Computed properties of Nb3WMo2 (Imma)

The starting structure is a calculated one from the Alexandria database (agm003414969).

Method
The geometry is from r2SCAN (our DFT code, 500 eV cutoff) under symmetry constraints. Single-point runs followed with the hybrid HSE06 (our DFT code). Values from PBEsol (our DFT code) follow a separate relaxation.

Computing times, on virtual CPUs of a shared AMD EPYC server
Method | k-points | One run
r2SCAN (our DFT code) | 7×7×7 | 2 min on 1 CPU
r2SCAN (VASP) | 7×7×7 | not given
PBEsol (our DFT code) | 7×7×7 | 80 s on 1 CPU
r2SCAN+SOC (our DFT code) | 7×7×7 | 2.3 min on 4 CPUs
HSE06 (our DFT code) | 7×7×7 | 98 s on 16 CPUs
One run is the wall time to compute the 12-atom cell from scratch, at fixed geometry with those k-points, plus any analysis of its bands, orbitals and charges, which differs between methods.

HSE06 tends to make a metal's bands too wide and its moments too large, so a GGA is often nearer to measurement. The density of states is a broadened average over interpolated bands, and can be 20% or more from the value at the Fermi level itself.

Structure
The crystal is orthorhombic (Imma). Its primitive cell in fractional coordinates:
a, b, c = 4.559, 6.447, 7.886 Å; α, β, γ = 114.13°, 106.8°, 90°
Nb 0 0.5 0
Nb 0 0 0
Nb 0.6663 0.1675 0.3327
Nb 0.3337 0.8325 0.6673
Nb 0.6663 0.6652 0.3327
Nb 0.3337 0.3348 0.6673
Mo 0.8336 0.5836 0.6671
Mo 0.1664 0.4164 0.3329
Mo 0.4991 0.2491 0.9982
Mo 0.5009 0.7509 0.0018
W 0.1674 0.9174 0.3349
W 0.8326 0.0826 0.6651

Stability
At 0 K, PBEsol finds no imaginary vibration at the zone centre.

Properties
Property | Method and value
Formation energy (eV/atom) | r2SCAN gives −0.101, PBEsol gives −0.102
Volume per atom (Å³) | r2SCAN gives 16.72, PBEsol gives 16.36
Bulk modulus (GPa) | PBEsol gives 239
Density of states within 0.4 eV of E_F (states/eV per atom) | r2SCAN gives 0.67, HSE06 gives 0.59, PBEsol gives 0.66
Shear modulus (GPa) | PBEsol gives 88
Debye temperature from elasticity (K) | PBEsol gives 371

It has no band gap in r2SCAN, and the states at the Fermi level are mainly Nb d and Mo d. It has none in HSE06 either. The machine-learned potential PET-OMAD-S disagrees on the shear modulus, giving 59 GPa.